Relaxed structures: Ag2FeSiS4

In Ag2FeSiS4, one Si atom in 4 was replaced by In or Bi. All runs used one cell of 32 atoms, in which the atoms and the lattice relaxed.

Ag2FeSiS4 (Pc), spin-polarized, relaxed in r2SCAN:
{"group": "Pc", "cell": {"a": 6.436, "b": 6.608, "c": 10.089, "beta": 129.04}, "sites": [["Ag", "2a", 0.2333, 0.3215, 0.7455], ["Ag", "2a", 0.9971, 0.1491, 0.0003], ["Fe", "2a", 0.7429, 0.3178, 0.24], ["S", "2a", 0.1496, 0.1981, 0.4772], ["S", "2a", 0.4088, 0.317, 0.27], ["S", "2a", 0.6097, 0.1237, 0.0067], ["S", "2a", 0.8184, 0.3407, 0.7208], ["Si", "2a", 0.4981, 0.1857, 0.4941]]}

Ag2FeSiS4 (Pc), spin-polarized, relaxed in PBE0:
{"group": "Pc", "cell": {"a": 6.461, "b": 6.674, "c": 10.159, "beta": 129.0}, "sites": [["Ag", "2a", 0.2362, 0.3219, 0.7472], ["Ag", "2a", 0.9983, 0.1484, 0.9989], ["Fe", "2a", 0.7416, 0.3169, 0.2393], ["S", "2a", 0.1535, 0.1976, 0.4797], ["S", "2a", 0.4053, 0.317, 0.2716], ["S", "2a", 0.6095, 0.1193, 0.0054], ["S", "2a", 0.816, 0.3387, 0.7183], ["Si", "2a", 0.4975, 0.1855, 0.4941]]}

Ag2FeSiS4 (Pc), spin-polarized, relaxed in HSE06:
{"group": "Pc", "cell": {"a": 6.464, "b": 6.678, "c": 10.164, "beta": 129.0}, "sites": [["Ag", "2a", 0.2364, 0.3221, 0.7472], ["Ag", "2a", 0.9982, 0.1482, 0.9989], ["Fe", "2a", 0.7415, 0.317, 0.2392], ["S", "2a", 0.1535, 0.1976, 0.4797], ["S", "2a", 0.4052, 0.317, 0.2716], ["S", "2a", 0.6095, 0.1192, 0.0055], ["S", "2a", 0.8161, 0.3387, 0.7183], ["Si", "2a", 0.4975, 0.1855, 0.4941]]}

In substituting for Si in Ag2FeSiS4 (Pc), 1 in 4, spin-polarized, relaxed in r2SCAN:
32
Lattice="6.4731 6.6426 -0.0317 -6.4895 6.6585 -0.0255 -6.4217 -0.0261 7.9251" pbc="T T T"
Si -3.307 5.446 0.035
Si 3.205 5.441 0.021
S -1.163 5.396 0.121
S -1.15 12.008 0.195
S -4.172 4.616 1.813
S 2.307 4.568 1.753
Fe -0.039 4.565 1.948
Ag -3.116 8.876 1.925
Ag -3.239 2.211 2.015
S -0.73 2.394 1.96
Fe -0.043 11.078 2.015
S -0.581 8.816 2.162
S -7.226 5.519 3.899
S -0.576 5.771 3.866
Ag -3.272 12.232 3.945
Ag -3.138 5.597 3.988
Si 0.034 7.83 3.963
In -6.492 7.864 3.954
S -4.295 1.292 4.144
S -4.039 7.967 4.089
S -0.801 8.684 5.737
Ag -6.359 4.458 6.018
Fe -3.12 8.752 5.978
S -7.447 8.863 5.976
Ag -6.404 11.21 5.982
Fe -3.236 2.102 6.056
S -3.848 4.378 6.175
S -3.872 10.978 6.182
S -3.832 7.472 7.803
Ag -6.403 0.947 7.906
S -10.376 7.466 7.852
Ag -6.353 7.598 7.853

In substituting for Si in Ag2FeSiS4 (Pc), 1 in 4, spin-polarized, relaxed in PBEsol:
32
Lattice="6.3868 6.5539 -0.0441 -6.3987 6.5655 -0.0089 -6.3518 -0.0258 7.7982" pbc="T T T"
Ag 0.028 0.961 -0.003
Si -3.265 5.382 0.039
Si 3.159 5.383 0.015
S -1.109 5.321 0.108
S -1.092 11.856 0.189
S 2.264 4.502 1.755
S -4.133 4.555 1.83
S -0.74 2.385 1.904
Fe -0.029 4.506 1.907
Ag -3.072 8.786 1.9
Ag -3.204 2.211 1.982
Fe -0.038 10.921 1.966
S -0.591 8.712 2.091
S -7.137 5.39 3.847
S -0.586 5.637 3.801
Ag -3.089 5.531 3.936
In -6.405 7.737 3.898
Si 0.022 7.706 3.892
Ag -3.218 12.076 3.9
S -3.951 7.858 4.017
S -4.205 1.265 4.068
S -0.821 8.561 5.67
Fe -3.221 2.083 5.949
Ag -6.29 4.348 5.931
Fe -3.088 8.645 5.886
S -7.382 8.735 5.915
Ag -6.332 11.02 5.903
S -3.823 4.306 6.037
S -3.849 10.819 6.041
S -10.256 7.417 7.741
S -3.812 7.421 7.678
Ag -6.283 7.482 7.749

In substituting for Si in Ag2FeSiS4 (Pc), 1 in 4, spin-polarized, relaxed in PBE0:
32
Lattice="6.4958 6.7124 -0.0133 -6.5058 6.7221 -0.0145 -6.4365 -0.0117 7.9812" pbc="T T T"
Ag 0.004 1.004 0.001
Si 3.241 5.487 0.009
S -1.158 5.434 0.117
Si -3.284 5.474 0.064
S -1.147 12.15 0.18
S 2.36 4.635 1.748
S -4.138 4.647 1.832
Ag -3.152 8.956 1.91
Ag -3.227 2.232 2.044
S -0.703 2.388 2.012
Fe -0.034 4.614 1.999
Fe -0.042 11.201 2.056
S -0.6 8.898 2.217
S -0.584 5.864 3.934
S -7.232 5.609 3.962
Ag -3.161 5.691 4.007
In -6.549 7.941 4.026
Si 0.022 7.904 3.991
Ag -3.256 12.416 3.958
S -4.345 1.315 4.174
S -4.048 8.102 4.164
S -0.823 8.782 5.779
Fe -3.127 8.839 6.042
S -7.419 8.968 6.042
Ag -6.414 11.315 6.028
Fe -3.238 2.136 6.115
Ag -6.37 4.506 6.064
S -3.85 4.466 6.225
S -3.857 11.068 6.278
S -10.411 7.484 7.917
S -3.835 7.551 7.865
Ag -6.405 7.696 7.963

In substituting for Si in Ag2FeSiS4 (Pc), 1 in 4, spin-polarized, relaxed in HSE06:
32
Lattice="6.4982 6.7177 -0.0136 -6.5077 6.7269 -0.0137 -6.4393 -0.0117 7.9854" pbc="T T T"
Ag 0.003 1.005 0.002
Si 3.243 5.492 0.009
S -1.158 5.438 0.116
Si -3.285 5.478 0.064
S -1.147 12.159 0.18
S 2.362 4.638 1.749
S -4.139 4.65 1.833
Ag -3.154 8.963 1.913
Ag -3.229 2.235 2.044
S -0.704 2.39 2.012
Fe -0.034 4.618 2
Fe -0.041 11.209 2.058
S -0.6 8.905 2.218
S -0.584 5.869 3.936
S -7.235 5.613 3.964
Ag -3.163 5.697 4.01
In -6.55 7.947 4.029
Si 0.022 7.91 3.994
Ag -3.257 12.426 3.961
S -4.346 1.316 4.176
S -4.047 8.108 4.166
S -0.823 8.789 5.782
Fe -3.128 8.846 6.047
S -7.421 8.974 6.047
Ag -6.417 11.322 6.032
Fe -3.24 2.138 6.119
Ag -6.374 4.507 6.066
S -3.852 4.469 6.229
S -3.859 11.077 6.281
S -10.415 7.49 7.922
S -3.838 7.557 7.869
Ag -6.409 7.701 7.968

Bi substituting for Si in Ag2FeSiS4 (Pc), 1 in 4, spin-polarized, relaxed in r2SCAN:
32
Lattice="6.565 6.7162 0.0078 -6.5212 6.6731 -0.1039 -6.4119 -0.0784 7.8319" pbc="T T T"
Ag 0.003 0.937 0.019
Si -3.34 5.503 0.038
Si 3.252 5.485 0.026
S -1.198 5.465 0.104
S -1.133 12.067 0.141
S 2.332 4.575 1.722
S -4.234 4.723 1.831
Ag -2.958 8.961 1.773
S -0.841 2.477 1.862
Fe -0.03 4.609 1.899
Ag -3.348 2.306 1.977
Fe -0.032 11.084 1.957
S -0.434 8.801 2.091
S -7.422 5.316 3.811
Bi -6.376 7.758 3.751
Ag -3.056 5.68 3.943
S -0.486 5.799 3.854
Si 0.138 7.854 3.933
Ag -3.36 12.214 3.891
S -4.281 1.235 4.085
S -3.687 8.135 4.051
S -0.639 8.745 5.724
S -7.464 8.854 5.828
Ag -6.36 11.175 5.847
Ag -6.316 4.486 5.919
Fe -3.247 2.096 5.994
Fe -2.943 8.819 5.986
S -3.804 4.4 6.069
S -3.83 10.993 6.175
Ag -6.283 7.548 7.618
S -10.407 7.466 7.721
S -3.76 7.474 7.731

Bi substituting for Si in Ag2FeSiS4 (Pc), 1 in 4, spin-polarized, relaxed in PBEsol:
32
Lattice="6.4497 6.6271 -0.033 -6.4197 6.598 -0.0382 -6.3688 -0.0569 7.7513" pbc="T T T"
Si -3.297 5.44 0.044
Si 3.193 5.446 0.007
Ag 0.009 0.952 0.075
S -1.137 5.387 0.091
S -1.076 11.951 0.171
S 2.276 4.53 1.717
S -0.825 2.494 1.842
S -4.177 4.64 1.847
Ag -2.959 8.897 1.784
Ag -3.291 2.282 1.945
Fe -0.022 4.571 1.869
Fe -0.026 10.938 1.923
S -0.488 8.712 2.036
S -7.309 5.166 3.797
S -0.529 5.68 3.79
Bi -6.353 7.664 3.831
Ag -3.045 5.618 3.917
Si 0.093 7.749 3.878
Ag -3.3 12.121 3.878
S -4.193 1.246 4.04
S -3.701 8.008 3.978
S -0.705 8.619 5.674
Ag -6.321 11.047 5.846
Fe -3.263 2.104 5.937
Ag -6.279 4.369 5.898
Fe -2.963 8.732 5.892
S -7.447 8.804 5.91
S -3.814 4.35 5.974
S -3.837 10.87 6.041
Ag -6.248 7.456 7.603
S -3.782 7.457 7.621
S -10.312 7.442 7.686

Bi substituting for Si in Ag2FeSiS4 (Pc), 1 in 4, spin-polarized, relaxed in PBE0:
32
Lattice="6.6269 6.7481 0.0227 -6.5724 6.6946 -0.0775 -6.475 -0.0589 7.8972" pbc="T T T"
Si 3.279 5.513 0.029
Ag -0.005 0.96 0.051
S -1.214 5.445 0.095
Si -3.349 5.504 0.059
S -1.163 12.129 0.141
S 2.378 4.599 1.729
S -4.216 4.716 1.849
Ag -2.998 8.983 1.8
Fe -0.029 4.623 1.944
Ag -3.385 2.263 1.975
S -0.857 2.423 1.962
Fe -0.006 11.181 2
S -0.456 8.867 2.172
S -7.493 5.5 3.849
Bi -6.386 7.824 3.846
S -0.478 5.851 3.918
Ag -3.389 12.297 3.933
Ag -3.061 5.682 3.987
Si 0.131 7.902 3.991
S -4.362 1.254 4.109
S -3.606 8.171 4.136
S -0.616 8.803 5.788
Ag -6.394 4.532 5.916
S -7.519 8.871 5.876
Ag -6.424 11.197 5.945
Fe -3.303 2.115 6.047
S -3.859 4.455 6.146
Fe -2.949 8.878 6.065
S -3.861 11.066 6.269
S -10.504 7.471 7.827
S -3.829 7.51 7.803
Ag -6.4 7.611 7.774
